Relaxed structures: NiAgCu2Al2

In NiAgCu2Al2, one Ni atom in 4 was replaced by Li or Au. All runs used one cell of 24 atoms, in which the atoms and the lattice relaxed.

NiAgCu2Al2 (P4mm), relaxed in PBE (VASP):
{"group": "P4mm", "cell": {"a": 3.039, "c": 8.779}, "sites": [["Ag", "1b", 0.5, 0.5, 0.999], ["Al", "1a", 0, 0, 0.8016], ["Al", "1b", 0.5, 0.5, 0.355], ["Cu", "1a", 0, 0, 0.1946], ["Cu", "1b", 0.5, 0.5, 0.6531], ["Ni", "1a", 0, 0, 0.4968]]}

Li substituting for Ni in NiAgCu2Al2 (P4mm), 1 in 4, relaxed in PBE (VASP):
{"group": "I4mm", "cell": {"a": 6.096, "c": 17.575}, "sites": [["Ag", "8c", 0.2458, 0.2458, 0.7503], ["Al", "2a", 0, 0, 0.3413], ["Al", "2a", 0, 0, 0.8512], ["Al", "4b", 0, 0.5, 0.3505], ["Al", "8c", 0.2424, 0.2424, 0.0743], ["Cu", "2a", 0, 0, 0.1574], ["Cu", "2a", 0, 0, 0.6491], ["Cu", "4b", 0, 0.5, 0.1529], ["Cu", "8c", 0.2445, 0.2445, 0.4237], ["Li", "2a", 0, 0, 0.4966], ["Ni", "2a", 0, 0, 0.9989], ["Ni", "4b", 0, 0.5, 0.0028]]}

Au substituting for Ni in NiAgCu2Al2 (P4mm), 1 in 4, relaxed in PBE (VASP):
{"group": "I4mm", "cell": {"a": 6.174, "c": 17.442}, "sites": [["Ag", "8c", 0.2488, 0.2488, 0.2502], ["Al", "2a", 0, 0, 0.3459], ["Al", "2a", 0, 0, 0.8408], ["Al", "4b", 0, 0.5, 0.3486], ["Al", "8c", 0.2409, 0.2409, 0.0761], ["Au", "2a", 0, 0, 0.4983], ["Cu", "2a", 0, 0, 0.1574], ["Cu", "2a", 0, 0, 0.6556], ["Cu", "4b", 0, 0.5, 0.1535], ["Cu", "8c", 0.2347, 0.2347, 0.9208], ["Ni", "2a", 0, 0, 0.0046], ["Ni", "4b", 0, 0.5, 0.0025]]}
